Hg2Zn5Te7 (Cm)

The starting structure is that of ZnTe (F-43m), with 2/7 of the Zn replaced by Hg in one ordered arrangement.

Method
Structure relaxed by r2SCAN in our DFT code. Relaxed separately: PBEsol (our DFT code), the machine-learned potential MACE-MPA-0+D3(BJ) and the hybrid HSE06 (our DFT code).

Computing times, on virtual CPUs of a shared AMD EPYC server
Method | k-points | One run
r2SCAN (our DFT code) | 6×6×2 | 2.3 min on 2 CPUs
r2SCAN (VASP) | 6×6×2 | not given
PBEsol (our DFT code) | 6×6×2 | 2.4 min on 1 CPU
MS0 (VASP) | 6×6×2 | not given
r2SCAN+D3(BJ)-ATM (our DFT code) | 6×6×2 | 84 s on 2 CPUs
HSE06 (our DFT code) | 3×3×1 | 65 s on 2 CPUs
HSE06 (VASP) | 3×3×1 | not given
MACE-MPA-0+D3(BJ) | n/a | under 1 s on 1 CPU
One run is the wall time to compute the 14-atom cell from scratch, at fixed geometry with those k-points, plus any analysis of its bands, orbitals and charges, which differs between methods. Semilocal runs correct the energies, forces and stresses of HSE06 (our DFT code) and HSE06 (VASP) for a coarse k-mesh, and a single run's time leaves them out.

Structure
The crystal is monoclinic (Cm). Its primitive cell in extended XYZ format, in Å:
14
Lattice="7.3124 -2.2026 -0.0068 7.3124 2.2026 -0.0068 -1.3417 0 13.1972" pbc="T T T"
Zn 3.999 0 12.254
Zn 10.675 0 8.453
Zn 6.62 0 6.46
Zn 2.634 0 4.846
Zn 13.217 0 2.843
Te 6.584 0 11.795
Te 2.831 0 9.862
Te 13.243 0 7.772
Te 9.276 0 6.189
Te 5.221 0 4.195
Te 1.227 0 2.613
Te 12.083 0 0.439
Hg 0.033 0 10.223
Hg 9.329 0 1.038

Zn has 4 Te at 2.63 to 2.67 Å; Hg has 4 Te at 2.82 Å.

Properties
Property | Method and value
Formation energy (eV/atom) | r2SCAN gives −0.450, PBEsol gives −0.319, MACE-MPA-0+D3(BJ) gives −0.292, HSE06 gives −0.514
Bulk modulus (GPa) | PBEsol gives 47, MACE-MPA-0+D3(BJ) gives 49
Shear modulus (GPa) | PBEsol gives 21, MACE-MPA-0+D3(BJ) gives 17

Stability
At 0 K, PBEsol finds no imaginary vibration at the zone centre.